Relaxed structures: CuCdGa4Bi4

In CuCdGa4Bi4 at 4.5 GPa, every Cu atom was replaced by Fe, Pd or Pt. Each began in the structure of CuCdGa4Bi4, and the atoms and the lattice relaxed at 4.5 GPa within its symmetry.

FeCdGa4Bi4 (C222), at 4.5 GPa, relaxed in PBEsol (GPAW):
{"group": "C222", "cell": {"a": 6.45, "b": 11.415, "c": 6.003}, "sites": [["Bi", "8l", 0.1999, 0.1229, 0.6605], ["Cd", "2a", 0, 0, 0], ["Fe", "2c", 0, 0.5, 0.5], ["Ga", "8l", 0.1385, 0.3559, 0.1827]]}

PdCdGa4Bi4 (C222), at 4.5 GPa, relaxed in PBEsol (GPAW):
{"group": "C222", "cell": {"a": 6.501, "b": 11.765, "c": 6.014}, "sites": [["Bi", "8l", 0.1866, 0.1285, 0.6663], ["Cd", "2a", 0, 0, 0], ["Ga", "8l", 0.145, 0.3526, 0.1751], ["Pd", "2c", 0, 0.5, 0.5]]}
